Relaxed structures: Ni5Ag2

Films of Ni5Ag2 with (100) faces were cut to different thicknesses. Each has the bulk's composition, and bare surfaces. Indices refer to the conventional cell of the ordered crystal (C2/m). On the tetragonal axes of the simpler crystal in which Ni and Ag aren't told apart, (100) is of the type {102}. The in-plane lattice was held at the bulk's, and all atoms relaxed.

The (100) surface of Ni5Ag2 (C2/m), 5.1 Å film, spin-polarized, relaxed in PBE (VASP):
7
Lattice="6.5935 0 0 0 2.6756 0 0 0 17.0973" pbc="T T F"
Ni 1.001 1.338 6.703
Ag 3.665 1.338 7.042
Ni 5.936 0 7.724
Ni 1.749 0 8.549
Ni 4.156 0 9.373
Ag 6.427 1.338 10.055
Ni 2.497 1.338 10.395

The (100) surface of Ni5Ag2 (C2/m), 10.2 Å film, spin-polarized, relaxed in PBE (VASP):
14
Lattice="6.5935 0 0 0 2.6756 0 0 0 22.2137" pbc="T T F"
Ni 1.582 1.338 6.553
Ni 6.325 0 7.082
Ag 4 1.338 7.579
Ni 1.82 0 8.548
Ag 6.125 1.338 9.392
Ni 3.88 0 10.149
Ni 1.916 1.338 10.594
Ni 0.034 0 11.62
Ni 4.664 1.338 12.065
Ag 2.419 0 12.822
Ni 0.131 1.338 13.666
Ag 4.544 0 14.635
Ni 2.22 1.338 15.132
Ni 0.369 0 15.661

The (100) surface of Ni5Ag2 (C2/m), 15.3 Å film, spin-polarized, relaxed in PBE (VASP):
21
Lattice="6.5935 0 0 0 2.6756 0 0 0 27.3301" pbc="T T F"
Ni 1.535 1.338 6.582
Ni 6.278 0 7.101
Ag 3.962 1.338 7.558
Ni 1.78 0 8.576
Ag 6.095 1.338 9.411
Ni 3.821 0 10.066
Ni 1.894 1.338 10.649
Ni 6.592 0 11.645
Ni 4.584 1.338 11.961
Ag 2.373 0 12.91
Ni 0.202 1.338 13.665
Ag 4.624 0 14.42
Ni 2.413 1.338 15.369
Ni 0.405 0 15.685
Ni 5.102 1.338 16.681
Ni 3.175 0 17.264
Ag 0.902 1.338 17.919
Ni 5.217 0 18.754
Ag 3.034 1.338 19.772
Ni 0.719 0 20.229
Ni 5.461 1.338 20.748
